Crystal record: LuInTeSe (Cm)

This crystal was derived from ScInSe2 (R3m) by replacing Sc by Lu, then replacing 50% of the Se by Te in an ordered pattern. The last HSE06 run on this cell left a stress of 0.9 GPa, so it isn't at rest in the electronic state that this run found.

We optimised the atoms and lattice with plane-wave HSE06 in VASP, keeping the symmetry. For comparison we relaxed it with r2SCAN (VASP) and the machine-learned potential PET-OMAD-S.

Computing times, on virtual CPUs of a shared Intel Xeon server
Method | k-points | One run
HSE06 (VASP) | 2×2×2 | 19 min on 16 CPUs
r2SCAN (VASP) | 5×5×4 | 3.7 min on 16 CPUs
r2SCANh (VASP) | 3×3×2 | 13 min on 16 CPUs
PET-OMAD-S | n/a | under 1 s on 1 CPU
One run is the wall time to compute the 12-atom cell from scratch, at fixed geometry with those k-points, plus any analysis of its bands, orbitals and charges, which differs between methods. Semilocal runs correct the energies, forces and stresses of HSE06 (VASP) for a coarse k-mesh, and a single run's time leaves them out.

Spin-orbit coupling is left out of the properties listed below, though the crystal holds Te. The HSE06 k-mesh is coarse, which can put its gap about 0.1 eV off.

data_LuInTeSe
_symmetry_space_group_name_H-M 'Cm'
_symmetry_Int_Tables_number 8
_cell_length_a 7.236
_cell_length_b 12.536
_cell_length_c 9.022
_cell_angle_alpha 90
_cell_angle_beta 110.55
_cell_angle_gamma 90
loop_
_atom_site_label
_atom_site_fract_x
_atom_site_fract_y
_atom_site_fract_z
Lu1 0.1735 0.1671 0.009
Lu2 0.6444 0 0.9948
Te1 0.2388 0.3339 0.7834
Se1 0.2418 0 0.8208
Se2 0.0761 0.3342 0.1767
Te2 0.0868 0 0.2169
In1 0.4971 0.3528 0.5466
In2 0.5505 0 0.4196

Band gap (eV): HSE06 gives 1.21, r2SCAN gives 0.96
Formation energy (eV/atom): HSE06 gives −1.233, r2SCAN gives −1.241, PET-OMAD-S gives −0.923
Volume per atom (Å³): HSE06 gives 31.93, r2SCAN gives 31.68, PET-OMAD-S gives 28.95
Bulk modulus (GPa): PET-OMAD-S gives 26
Harmonic-mean electron mass (m_e): r2SCAN gives 0.434
Harmonic-mean hole mass (m_e): r2SCAN gives 0.44

In HSE06 the gap is indirect; the valence edge is mainly Te p and Se p. PBEsol in the program GPAW disagrees on the band gap, giving 0.51 eV.

At 0 K, PET-OMAD-S finds no imaginary vibration at the zone centre.